Relaxed structures: Y5ZrN6

In Y5ZrN6, one N atom in 18 (site 1 of 2) was replaced by B, C or O. All runs used one cell of 36 atoms, in which the atoms and the lattice relaxed.

Y5ZrN6 (C2/m), relaxed in optPBE-vdW (VASP):
{"group": "C2/m", "cell": {"a": 5.94, "b": 10.288, "c": 5.939, "beta": 109.47}, "sites": [["N", "4i", 0.2395, 0.5, 0.2577], ["N", "8j", 0.2408, 0.3399, 0.7421], ["Y", "2a", 0, 0, 0], ["Y", "4g", 0, 0.3339, 0], ["Y", "4h", 0, 0.1666, 0.5], ["Zr", "2d", 0, 0.5, 0.5]]}

Y5ZrN6 (C2/m), relaxed in r2SCAN+D3(BJ) (our DFT code):
{"group": "C2/m", "cell": {"a": 5.897, "b": 10.213, "c": 5.895, "beta": 109.47}, "sites": [["N", "4i", 0.2391, 0.5, 0.2579], ["N", "8j", 0.2406, 0.3401, 0.7419], ["Y", "2a", 0, 0, 0], ["Y", "4g", 0, 0.3338, 0], ["Y", "4h", 0, 0.1666, 0.5], ["Zr", "2d", 0, 0.5, 0.5]]}

Y5ZrN6 (C2/m), relaxed in HSE06 (our DFT code):
{"group": "C2/m", "cell": {"a": 5.896, "b": 10.213, "c": 5.894, "beta": 109.46}, "sites": [["N", "4i", 0.2386, 0.5, 0.2582], ["N", "8j", 0.2402, 0.3405, 0.7416], ["Y", "2a", 0, 0, 0], ["Y", "4g", 0, 0.3341, 0], ["Y", "4h", 0, 0.1666, 0.5], ["Zr", "2d", 0, 0.5, 0.5]]}

B substituting for N (site 1 of 2) in Y5ZrN6 (C2/m), 1 in 18, relaxed in r2SCAN (our DFT code):
36
Lattice="0.9886 -5.1499 5.6047 0.9886 5.1499 5.6047 -7.9434 0 5.6101" pbc="T T T"
Y -0.005 0 0.015
Zr -3.966 0 2.808
B 0.109 0 4.128
N -5.872 0 4.159
Y -4.969 -1.706 5.607
Y -2.025 0 5.635
Y -4.969 1.706 5.607
N -6.895 -1.672 7.015
N -4.007 0 7.022
N -6.895 1.672 7.015
N -0.963 -1.647 7.064
N -0.963 1.647 7.064
Y -5.964 -3.423 8.424
Y -0.032 -3.402 8.389
Y -2.996 -1.714 8.414
Zr -5.968 0 8.425
Zr 0.009 0 8.418
Y -2.996 1.714 8.414
Y -5.964 3.423 8.424
Y -0.032 3.402 8.389
N -2.06 -3.506 9.743
N -2.06 3.506 9.743
N -4.955 -1.675 9.78
N 0.934 -1.604 9.765
N -1.914 0 9.767
N 0.934 1.604 9.765
N -4.955 1.675 9.78
Y -6.931 -1.742 11.247
Y -1.005 -1.71 11.206
Y -3.992 0 11.215
Y -6.931 1.742 11.247
Y -1.005 1.71 11.206
N -0.134 0 12.631
N -2.947 -1.642 12.656
N -6.034 0 12.713
N -2.947 1.642 12.656

B substituting for N (site 1 of 2) in Y5ZrN6 (C2/m), 1 in 18, relaxed in PBEsol (our DFT code):
36
Lattice="0.9803 -5.105 5.5565 0.9803 5.105 5.5565 -7.874 0 5.5613" pbc="T T T"
Y -0.006 0 0.013
Zr -3.933 0 2.781
N -5.823 0 4.126
B 0.098 0 4.102
Y -2.019 0 5.59
N -6.839 -1.655 6.962
N -0.953 -1.636 7.001
N -3.984 0 6.97
N -0.953 1.636 7.001
N -6.839 1.655 6.962
Y -0.036 -3.366 8.313
Y -2.967 -1.702 8.343
Zr -5.883 0 8.332
Zr 0.006 0 8.344
Y -2.967 1.702 8.343
Y -0.036 3.366 8.313
Y -5.912 -3.396 8.351
Y -5.912 3.396 8.351
N -2.035 -3.472 9.664
N -4.919 -1.654 9.69
N 0.93 -1.599 9.682
N -1.897 0 9.681
N 0.93 1.599 9.682
N -4.919 1.654 9.69
N -2.035 3.472 9.664
Y -3.946 -3.407 11.111
Y -0.995 -1.7 11.108
Y -3.955 0 11.119
Y -0.995 1.7 11.108
Y -3.946 3.407 11.111
Y -6.866 -1.737 11.154
Y -6.866 1.737 11.154
N -2.922 -1.629 12.548
N -0.123 0 12.526
N -2.922 1.629 12.548
N -5.98 0 12.593

B substituting for N (site 1 of 2) in Y5ZrN6 (C2/m), 1 in 18, relaxed in optPBE-vdW (VASP):
36
Lattice="0.9924 -5.168 5.6252 0.9924 5.168 5.6252 -7.9705 0 5.6299" pbc="T T T"
Y -0.005 0 0.014
Zr -3.979 0 2.817
B 0.104 0 4.148
N -5.896 0 4.177
Y -4.986 -1.715 5.627
Y -4.986 1.715 5.627
Y -2.034 0 5.655
N -6.922 -1.678 7.043
N -4.021 0 7.049
N -6.922 1.678 7.043
N -0.967 -1.657 7.086
N -0.967 1.657 7.086
Y -0.032 -3.413 8.419
Y -3.005 -1.72 8.445
Zr -5.979 0 8.449
Zr 0.009 0 8.447
Y -3.005 1.72 8.445
Y -0.032 3.413 8.419
Y -5.984 -3.437 8.454
Y -5.984 3.437 8.454
N -2.062 -3.515 9.782
N -4.974 -1.68 9.815
N 0.941 -1.617 9.802
N -1.923 0 9.803
N 0.941 1.617 9.802
N -4.974 1.68 9.815
N -2.062 3.515 9.782
Y -1.008 -1.718 11.247
Y -1.008 1.718 11.247
Y -6.954 -1.751 11.287
Y -4.004 0 11.255
Y -6.954 1.751 11.287
N -2.958 -1.651 12.701
N -0.127 0 12.678
N -2.958 1.651 12.701
N -6.052 0 12.753

B substituting for N (site 1 of 2) in Y5ZrN6 (C2/m), 1 in 18, relaxed in r2SCAN+D3(BJ) (our DFT code):
36
Lattice="0.9852 -5.1317 5.585 0.9852 5.1317 5.585 -7.9149 0 5.5901" pbc="T T T"
Y -0.005 0 0.015
Zr -3.952 0 2.797
N -5.852 0 4.145
B 0.108 0 4.115
Y -4.951 -1.702 5.588
Y -2.019 0 5.614
Y -4.951 1.702 5.588
N -6.87 -1.666 6.991
N -0.96 -1.641 7.038
N -3.994 0 6.999
N -0.96 1.641 7.038
N -6.87 1.666 6.991
Y -5.943 -3.411 8.395
Y -0.031 -3.39 8.359
Y -2.985 -1.708 8.384
Zr -5.943 0 8.393
Zr 0.008 0 8.386
Y -2.985 1.708 8.384
Y -5.943 3.411 8.395
Y -0.031 3.39 8.359
N -2.051 -3.492 9.71
N -4.938 -1.669 9.746
N 0.932 -1.601 9.731
N -1.907 0 9.732
N 0.932 1.601 9.731
N -4.938 1.669 9.746
N -2.051 3.492 9.71
Y -6.906 -1.737 11.207
Y -1.001 -1.707 11.166
Y -3.978 0 11.176
Y -6.906 1.737 11.207
Y -1.001 1.707 11.166
N -2.937 -1.637 12.612
N -0.131 0 12.587
N -2.937 1.637 12.612
N -6.012 0 12.666

B substituting for N (site 1 of 2) in Y5ZrN6 (C2/m), 1 in 18, relaxed in HSE06 (our DFT code):
36
Lattice="0.9846 -5.1338 5.5864 0.9846 5.1338 5.5864 -7.9203 0 5.5932" pbc="T T T"
Y -0.005 0 0.018
Zr -3.955 0 2.801
N -5.851 0 4.143
B 0.113 0 4.11
Y -4.956 -1.699 5.591
Y -2.018 0 5.618
Y -4.956 1.699 5.591
N -6.872 -1.669 6.989
N -0.96 -1.639 7.043
N -3.994 0 6.998
N -0.96 1.639 7.043
N -6.872 1.669 6.989
Y -5.949 -3.411 8.399
Y -0.031 -3.394 8.364
Y -2.99 -1.708 8.387
Zr -5.958 0 8.403
Zr 0.008 0 8.391
Y -2.99 1.708 8.387
Y -5.949 3.411 8.399
Y -0.031 3.394 8.364
N -2.058 -3.498 9.709
N -4.938 -1.67 9.749
N 0.927 -1.594 9.732
N -1.907 0 9.735
N 0.927 1.594 9.732
N -4.938 1.67 9.749
N -2.058 3.498 9.709
Y -6.913 -1.733 11.211
Y -1.004 -1.704 11.17
Y -3.984 0 11.179
Y -6.913 1.733 11.211
Y -1.004 1.704 11.17
N -2.939 -1.634 12.617
N -0.141 0 12.59
N -2.939 1.634 12.617
N -6.021 0 12.678

C substituting for N (site 1 of 2) in Y5ZrN6 (C2/m), 1 in 18, relaxed in r2SCAN (our DFT code):
36
Lattice="0.9881 -5.1372 5.5914 0.9881 5.1372 5.5914 -7.9112 0 5.5916" pbc="T T T"
Y -0.002 0 0.003
Zr -3.951 0 2.796
N -5.85 0 4.148
C 0.105 0 4.129
Y -4.943 -1.7 5.595
Y -1.977 0 5.592
Y -4.943 1.7 5.595
N -6.875 -1.648 7.022
N -0.953 -1.638 7.04
N -4.005 0 7.012
N -6.875 1.648 7.022
N -0.953 1.638 7.04
Y -5.934 -3.421 8.393
Y -0.008 -3.417 8.38
Y -2.975 -1.706 8.385
Zr -5.979 0 8.419
Zr 0.006 0 8.389
Y -2.975 1.706 8.385
Y -5.934 3.421 8.393
Y -0.008 3.417 8.38
N -2.034 -3.496 9.729
N -4.964 -1.656 9.75
N 0.942 -1.618 9.739
N -1.901 0 9.743
N 0.942 1.618 9.739
N -4.964 1.656 9.75
N -2.034 3.496 9.729
Y -6.914 -1.714 11.193
Y -0.992 -1.707 11.179
Y -3.961 0 11.184
Y -6.914 1.714 11.193
Y -0.992 1.707 11.179
N -2.928 -1.639 12.625
N -0.106 0 12.61
N -2.928 1.639 12.625
N -6.008 0 12.652

C substituting for N (site 1 of 2) in Y5ZrN6 (C2/m), 1 in 18, relaxed in PBEsol (our DFT code):
36
Lattice="0.98 -5.0953 5.5463 0.98 5.0953 5.5463 -7.847 0 5.5467" pbc="T T T"
Y -0.002 0 0.003
Zr -3.919 0 2.773
N -5.805 0 4.116
C 0.098 0 4.1
Y -4.904 -1.69 5.549
Y -1.965 0 5.548
Y -4.904 1.69 5.549
N -6.82 -1.635 6.967
N -0.947 -1.626 6.983
N -3.977 0 6.959
N -6.82 1.635 6.967
N -0.947 1.626 6.983
Y -5.887 -3.394 8.325
Y -0.008 -3.389 8.312
Y -2.95 -1.694 8.319
Zr -5.918 0 8.345
Zr 0.005 0 8.321
Y -2.95 1.694 8.319
Y -5.887 3.394 8.325
Y -0.008 3.389 8.312
N -2.015 -3.466 9.652
N -4.924 -1.642 9.67
N 0.936 -1.609 9.661
N -1.887 0 9.665
N -4.924 1.642 9.67
N 0.936 1.609 9.661
N -2.015 3.466 9.652
Y -6.858 -1.704 11.103
Y -0.983 -1.696 11.089
Y -3.929 0 11.095
Y -6.858 1.704 11.103
Y -0.983 1.696 11.089
N -2.905 -1.627 12.524
N -5.958 0 12.547
N -0.102 0 12.508
N -2.905 1.627 12.524

C substituting for N (site 1 of 2) in Y5ZrN6 (C2/m), 1 in 18, relaxed in optPBE-vdW (VASP):
36
Lattice="0.9917 -5.1565 5.613 0.9917 5.1565 5.613 -7.9412 0 5.6134" pbc="T T T"
Y -0.002 0 0.003
Zr -3.966 0 2.807
C 0.101 0 4.147
N -5.876 0 4.166
Y -4.962 -1.707 5.617
Y -1.985 0 5.613
Y -4.962 1.707 5.617
N -6.903 -1.656 7.049
N -4.018 0 7.039
N -6.903 1.656 7.049
N -0.959 -1.647 7.065
N -0.959 1.647 7.065
Y -5.957 -3.435 8.425
Y -0.008 -3.43 8.413
Y -2.986 -1.713 8.418
Zr 0.006 0 8.421
Y -2.986 1.713 8.418
Y -5.957 3.435 8.425
Y -0.008 3.43 8.413
Zr -6 0 8.451
N -2.039 -3.506 9.769
N -4.982 -1.665 9.788
N 0.947 -1.628 9.778
N -1.912 0 9.781
N 0.947 1.628 9.778
N -4.982 1.665 9.788
N -2.039 3.506 9.769
Y -6.941 -1.722 11.235
Y -0.996 -1.715 11.222
Y -3.976 0 11.228
Y -6.941 1.722 11.235
Y -0.996 1.715 11.222
N -2.941 -1.648 12.673
N -6.028 0 12.698
N -0.103 0 12.658
N -2.941 1.648 12.673

C substituting for N (site 1 of 2) in Y5ZrN6 (C2/m), 1 in 18, relaxed in r2SCAN+D3(BJ) (our DFT code):
36
Lattice="0.9848 -5.1194 5.5723 0.9848 5.1194 5.5723 -7.8838 0 5.5724" pbc="T T T"
Y -0.002 0 0.004
Zr -3.937 0 2.786
N -5.831 0 4.134
C 0.103 0 4.116
Y -4.926 -1.696 5.576
Y -1.971 0 5.572
Y -4.926 1.696 5.576
N -6.851 -1.642 6.998
N -0.951 -1.633 7.015
N -3.992 0 6.99
N -6.851 1.642 6.998
N -0.951 1.633 7.015
Y -5.914 -3.41 8.364
Y -0.007 -3.405 8.351
Y -2.964 -1.701 8.356
Zr -5.955 0 8.389
Zr 0.005 0 8.359
Y -2.964 1.701 8.356
Y -5.914 3.41 8.364
Y -0.007 3.405 8.351
N -2.026 -3.483 9.696
N -4.946 -1.651 9.717
N 0.939 -1.614 9.706
N -1.895 0 9.709
N 0.939 1.614 9.706
N -4.946 1.651 9.717
N -2.026 3.483 9.696
Y -0.988 -1.703 11.14
Y -3.947 0 11.146
Y -0.988 1.703 11.14
Y -6.891 -1.71 11.154
Y -6.891 1.71 11.154
N -2.918 -1.634 12.582
N -5.986 0 12.608
N -0.104 0 12.567
N -2.918 1.634 12.582

C substituting for N (site 1 of 2) in Y5ZrN6 (C2/m), 1 in 18, relaxed in HSE06 (our DFT code):
36
Lattice="0.985 -5.1201 5.5725 0.985 5.1201 5.5725 -7.8841 0 5.5724" pbc="T T T"
Y -0.002 0 0.003
Zr -3.937 0 2.786
N -5.827 0 4.132
C 0.106 0 4.115
Y -4.926 -1.693 5.576
Y -1.969 0 5.572
Y -4.926 1.693 5.576
N -6.85 -1.64 6.999
N -0.949 -1.63 7.018
N -3.995 0 6.991
N -6.85 1.64 6.999
N -0.949 1.63 7.018
Y -5.914 -3.409 8.364
Y -0.007 -3.406 8.352
Y -2.964 -1.701 8.356
Zr -5.959 0 8.391
Zr 0.006 0 8.36
Y -2.964 1.701 8.356
Y -5.914 3.409 8.364
Y -0.007 3.406 8.352
N -2.029 -3.487 9.694
N -4.947 -1.649 9.716
N 0.938 -1.608 9.704
N -1.891 0 9.708
N -4.947 1.649 9.716
N 0.938 1.608 9.704
N -2.029 3.487 9.694
Y -0.988 -1.701 11.141
Y -3.947 0 11.146
Y -0.988 1.701 11.141
Y -6.89 -1.707 11.154
Y -6.89 1.707 11.154
N -2.916 -1.63 12.584
N -5.989 0 12.611
N -0.109 0 12.569
N -2.916 1.63 12.584

O substituting for N (site 1 of 2) in Y5ZrN6 (C2/m), 1 in 18, relaxed in r2SCAN (our DFT code):
36
Lattice="0.9818 -5.1177 5.5688 0.9818 5.1177 5.5688 -7.8932 0 5.5748" pbc="T T T"
N -2.037 0 1.452
N -2.987 -1.636 4.141
N -5.84 0 4.135
N -2.987 1.636 4.141
O 0.026 0 4.173
Y -7.89 0 5.573
Y -2.02 0 5.602
N -6.873 -1.639 7.011
N -0.943 -1.645 7.006
N -4.043 0 7.017
N -6.873 1.639 7.011
N -0.943 1.645 7.006
Y -0.02 -3.398 8.349
Zr -5.831 0 8.294
Y -0.02 3.398 8.349
Y -2.957 -1.718 8.363
Zr -0.009 0 8.361
Y -2.957 1.718 8.363
N 0.941 -1.654 9.703
N -4.991 -1.625 9.693
N -1.893 0 9.7
N -4.991 1.625 9.693
N 0.941 1.654 9.703
Y -3.956 -3.403 11.128
Y -0.996 -1.698 11.142
Y -3.952 0 11.138
Y -0.996 1.698 11.142
Y -3.956 3.403 11.128
Y -6.907 -1.717 11.159
Y -6.907 1.717 11.159
N -2.928 -1.635 12.578
N -6.019 0 12.561
N -2.928 1.635 12.578
Y -4.939 -1.705 13.924
Zr -1.99 0 13.923
Y -4.939 1.705 13.924

O substituting for N (site 1 of 2) in Y5ZrN6 (C2/m), 1 in 18, relaxed in PBEsol (our DFT code):
36
Lattice="0.9745 -5.0776 5.5252 0.9745 5.0776 5.5252 -7.8293 0 5.5303" pbc="T T T"
N -2.02 0 1.439
N -2.963 -1.624 4.108
N -5.794 0 4.103
O 0.031 0 4.137
N -2.963 1.624 4.108
Y -7.826 0 5.528
Y -2 0 5.557
N -6.818 -1.628 6.955
N -0.936 -1.633 6.952
N -4.007 0 6.959
N -6.818 1.628 6.955
N -0.936 1.633 6.952
Zr -5.792 0 8.233
Y -0.017 -3.373 8.284
Y -2.933 -1.703 8.297
Zr -0.007 0 8.295
Y -2.933 1.703 8.297
Y -0.017 3.373 8.284
N -4.949 -1.614 9.616
N 0.935 -1.641 9.626
N -1.879 0 9.626
N -4.949 1.614 9.616
N 0.935 1.641 9.626
Y -3.923 -3.375 11.041
Y -3.919 0 11.05
Y -3.923 3.375 11.041
Y -6.851 -1.705 11.069
Y -0.987 -1.687 11.055
Y -6.851 1.705 11.069
Y -0.987 1.687 11.055
N -2.904 -1.624 12.479
N -5.967 0 12.462
N -2.904 1.624 12.479
Y -4.898 -1.691 13.814
Zr -1.972 0 13.814
Y -4.898 1.691 13.814

O substituting for N (site 1 of 2) in Y5ZrN6 (C2/m), 1 in 18, relaxed in optPBE-vdW (VASP):
36
Lattice="0.9859 -5.1387 5.5922 0.9859 5.1387 5.5922 -7.9252 0 5.5981" pbc="T T T"
N -2.042 0 1.456
N -2.998 -1.645 4.159
N -5.867 0 4.153
O 0.024 0 4.191
N -2.998 1.645 4.159
Y -7.922 0 5.596
Y -2.029 0 5.626
N -0.949 -1.654 7.034
N -6.903 -1.649 7.039
N -4.055 0 7.044
N -6.903 1.649 7.039
N -0.949 1.654 7.034
Zr -5.855 0 8.329
Y -0.02 -3.411 8.384
Y -2.969 -1.725 8.398
Zr -0.009 0 8.396
Y -2.969 1.725 8.398
Y -0.02 3.411 8.384
N 0.947 -1.663 9.745
N -5.009 -1.635 9.735
N -1.904 0 9.743
N -5.009 1.635 9.735
N 0.947 1.663 9.745
Y -3.972 -3.416 11.174
Y -6.934 -1.726 11.206
Y -1 -1.706 11.189
Y -3.968 0 11.184
Y -6.934 1.726 11.206
Y -1 1.706 11.189
Y -3.972 3.416 11.174
N -2.941 -1.645 12.63
N -6.039 0 12.613
N -2.941 1.645 12.63
Y -4.959 -1.712 13.983
Zr -1.998 0 13.982
Y -4.959 1.712 13.983

O substituting for N (site 1 of 2) in Y5ZrN6 (C2/m), 1 in 18, relaxed in r2SCAN+D3(BJ) (our DFT code):
36
Lattice="0.9784 -5.1001 5.5497 0.9784 5.1001 5.5497 -7.8658 0 5.5557" pbc="T T T"
N -2.03 0 1.446
N -2.976 -1.63 4.127
N -5.82 0 4.121
N -2.976 1.63 4.127
O 0.029 0 4.156
Y -7.863 0 5.554
Y -2.012 0 5.583
N -6.85 -1.634 6.987
N -0.94 -1.64 6.982
N -4.027 0 6.991
N -6.85 1.634 6.987
N -0.94 1.64 6.982
Y -0.019 -3.387 8.321
Y -2.947 -1.711 8.334
Zr -5.815 0 8.268
Zr -0.009 0 8.332
Y -2.947 1.711 8.334
Y -0.019 3.387 8.321
N -4.974 -1.62 9.66
N 0.938 -1.649 9.67
N -1.888 0 9.668
N -4.974 1.62 9.66
N 0.938 1.649 9.67
Y -3.942 -3.39 11.09
Y -6.883 -1.713 11.12
Y -0.992 -1.693 11.104
Y -3.938 0 11.099
Y -6.883 1.713 11.12
Y -0.992 1.693 11.104
Y -3.942 3.39 11.09
N -2.918 -1.63 12.535
N -5.997 0 12.518
N -2.918 1.63 12.535
Y -4.922 -1.699 13.877
Zr -1.982 0 13.876
Y -4.922 1.699 13.877

O substituting for N (site 1 of 2) in Y5ZrN6 (C2/m), 1 in 18, relaxed in HSE06 (our DFT code):
36
Lattice="0.9784 -5.0998 5.5488 0.9784 5.0998 5.5488 -7.8661 0 5.5548" pbc="T T T"
N -2.032 0 1.448
N -2.978 -1.627 4.124
N -5.817 0 4.119
N -2.978 1.627 4.124
O 0.03 0 4.156
Y -7.862 0 5.553
Y -2.015 0 5.583
N -6.848 -1.63 6.988
N -0.938 -1.637 6.982
N -4.032 0 6.993
N -6.848 1.63 6.988
N -0.938 1.637 6.982
Y -0.02 -3.386 8.319
Y -2.947 -1.712 8.333
Zr -5.81 0 8.264
Zr -0.009 0 8.331
Y -2.947 1.712 8.333
Y -0.02 3.386 8.319
N -4.976 -1.616 9.656
N 0.937 -1.646 9.666
N -1.883 0 9.663
N -4.976 1.616 9.656
N 0.937 1.646 9.666
Y -3.942 -3.391 11.088
Y -6.883 -1.712 11.12
Y -0.993 -1.692 11.102
Y -3.938 0 11.097
Y -6.883 1.712 11.12
Y -0.993 1.692 11.102
Y -3.942 3.391 11.088
N -2.917 -1.627 12.535
N -6.002 0 12.517
N -2.917 1.627 12.535
Y -4.922 -1.699 13.874
Zr -1.984 0 13.873
Y -4.922 1.699 13.874
